AgCo5Al6 (Cmmm)

AgCo5Al6 was built from IrCo5Al6 (Cmmm) by replacing Ir by Ag.

How was it computed?
Structure relaxed by PBEsol in a DFT program. Relaxed separately: the hybrid HSE06, the machine-learned potential SevenNet-l3i5 and r2SCAN.

Computing times, on virtual CPUs of a shared AMD EPYC server
Method | k-points | One run
PBEsol | 8×8×5 | 74 s on 1 CPU
r2SCAN | 8×8×5 | 83 s on 1 CPU
HSE06 | 8×8×5 | 65 s on 16 CPUs
SevenNet-l3i5 | n/a | under 1 s on 1 CPU
PBEsol+DMFT (w2dynamics) | 10×6×10 | not given
One run is the wall time to compute the 12-atom cell from scratch, at fixed geometry with those k-points, plus any analysis of its bands, orbitals and charges, which differs between methods. DMFT's k-points and times are for primitive cells, which can have fewer atoms, and one run covers its bands and all the iterations of its loop.

HSE06 tends to make a metal's bands too wide and its moments too large, so a GGA is often nearer to measurement. The density of states is a broadened average over interpolated bands, and can be 20% or more from the value at the Fermi level itself. The spins were started parallel, and another order may lie lower.

Where are the atoms?
The crystal is orthorhombic (Cmmm). Its primitive cell in extended XYZ format, in Å:
12
Lattice="2.03 -6.0981 0 2.03 6.0981 0 0 0 5.8327" pbc="T T T"
Al 2.03 0 1.345
Al 2.03 0 4.488
Al 2.03 -3.981 1.408
Al 2.03 3.981 4.425
Al 2.03 3.981 1.408
Al 2.03 -3.981 4.425
Co 0 0 0
Co 2.03 -2.007 0
Co 2.03 2.007 0
Co 2.03 -2.015 2.916
Co 2.03 2.015 2.916
Ag 0 0 2.916

What is known of its stability?
At 0 K, PBEsol finds no imaginary vibration at the zone centre.

What does the calculation predict?
Property | Method and value
Formation energy (eV/atom) | PBEsol gives −0.466, SevenNet-l3i5 gives −0.514
Spin moment per atom (μB) | PBEsol gives 0.18, HSE06 gives 0.40, r2SCAN gives 0.26
Volume per atom (Å³) | PBEsol gives 12.03, SevenNet-l3i5 gives 12.36
Bulk modulus (GPa) | PBEsol gives 172, SevenNet-l3i5 gives 164
Density of states within 0.4 eV of E_F (states/eV per atom) | PBEsol gives 0.50, HSE06 gives 0.28, r2SCAN gives 0.34
Shear modulus (GPa) | PBEsol gives 80, SevenNet-l3i5 gives 59
Debye temperature from elasticity (K) | PBEsol gives 510, SevenNet-l3i5 gives 444

It has no band gap in PBEsol, and the states at the Fermi level are mainly Co d. It has none in HSE06 either. Dynamical mean-field theory (PBEsol+DMFT in w2dynamics; U = 7.3 eV and J = 0.88 eV on Co d) describes the paramagnet at 600 K. Such results depend on U and J. The paramagnet is a Fermi liquid. It has a mass enhancement of 1.6 and no large unscreened d moment.